Trigonal InGa2B3N3P3 from first principles

This crystal was derived from AlBNP (P3m1; itself made from BN by substitution) by replacing Al by In, then replacing 66.7% of the In by Ga in an ordered pattern.

Method
Structure relaxed by PBE in a DFT program. Relaxed separately: the machine-learned potential PET-MAD-S 1.6 and r2SCAN.

Computing times, on virtual CPUs of a shared Intel Xeon (Granite Rapids) server
Method | k-points | One run
PBE | 4×5×5 | 48 s on 1 CPU
r2SCAN | 4×5×5 | 31 s on 1 CPU
PET-MAD-S 1.6 | n/a | under 1 s on 1 CPU
One run is the wall time to compute the 12-atom cell from scratch, at fixed geometry with those k-points, plus any analysis of its bands, orbitals and charges, which differs between methods.

The formation energy's elemental references include orthorhombic P.

Properties
Property | PBE | PET-MAD-S 1.6 | r2SCAN
Band gap (eV) | 0.25 | n/a | 0.53
Formation energy (eV/atom) | −0.300 | −0.435 | −0.421
Volume per atom (Å³) | 12.68 | 12.45 | 12.45
Bulk modulus (GPa) | 146 | 154 | 160
Harmonic-mean electron mass (m_e) | n/a | n/a | 0.234
Harmonic-mean hole mass (m_e) | n/a | n/a | 0.38
Shear modulus (GPa) | 100 | 92 | 110

The PBE gap is so narrow that the bands may be crossed or inverted.

Stability
At 0 K, PBE finds no imaginary vibration at the zone centre. Its PBE energy of mixing from InBNP and GaBNP in the P3m1 structure is −3 meV/atom.

Structure
Trigonal, P31m (No. 157), with a = 5.655 Å, c = 5.494 Å
B 3c (0, 0.6598, 0.957)
N 3c (0, 0.6433, 0.672)
Ga 2b (1/3, 2/3, 0.537)
In 1a (0, 0, 0.521)
P 2b (1/3, 2/3, 0.099), 1a (0, 0, 0.070)

In has 3 N at 2.18 and 1 P at 2.48 Å; Ga has 3 N at 1.97 and 1 P at 2.40 Å; B has 1 N at 1.57 and 3 P at 2.02 Å.